Computed properties of HgZnPt2F12 (P-1)

HgZnPt2F12 was derived from CdZnPt2F12 (P-1; itself made from ZnPtF6 by substitution) by replacing Cd by Hg.

How was it computed?
Structure relaxed by PBE in the program GPAW. Also run on that structure: the hybrid PBEsol0 (VASP). Relaxed separately: the machine-learned potential PET-MAD-S 1.6.

Computing times, on virtual CPUs of a shared server
Method | k-points | One run
PBE (GPAW) | 6×6×3 | 3.1 min on 8 CPUs
r2SCAN (VASP) | 6×6×3 | not given
PBEsol0 (VASP) | 3×3×2 | not given
PET-MAD-S 1.6 | n/a | under 1 s on 1 CPU
One run is the wall time to compute the 16-atom cell from scratch, at fixed geometry with those k-points, plus any analysis of its bands, orbitals and charges, which differs between methods.

The PBEsol0 k-mesh misses a band edge, which was reached by a step of 0.14 eV along the PBE bands. Spin-orbit coupling is left out of the properties listed below, though the crystal holds Hg and Pt.

Where are the atoms?
The crystal is triclinic (P-1). Its primitive cell in extended XYZ format, in Å:
16
Lattice="2.3817 -4.5691 -0.0418 3.1907 4.5808 0.0329 -2.4398 -1.1047 8.9393" pbc="T T T"
F 2.137 1.872 3.42
F 2.949 -0.832 4.901
F 1.656 -2.263 2.779
F 0.184 -0.261 4.03
F 0.995 -2.965 5.51
F 1.476 1.17 6.151
F 2.22 -1.126 7.546
F 2.934 2.249 0.76
F -0.721 -0.688 6.927
F 0.199 -3.342 8.171
F 0.912 0.033 1.384
F 3.853 -0.405 2.003
Zn 0.375 1.738 4.486
Hg 2.786 0.006 -0.004
Pt 3.175 0.245 6.532
Pt -0.042 -1.338 2.398

What is known of its stability?
At 0 K, local-orbital PBEsol in the program SIESTA finds no imaginary vibration at the zone centre.

What does the calculation predict?
Method | Band gap (eV) | Formation energy (eV/atom) | Volume per atom (Å³) | Bulk modulus (GPa)
PBE | 1.78 | −1.562 | 14.25 | n/a
PBEsol0 | 4.48 | n/a | n/a | n/a
PET-MAD-S 1.6 | n/a | −1.779 | 13.10 | 39

In PBE the gap is direct; the valence edge is mainly Pt d and F p; the conduction edge is mainly Pt d and F p.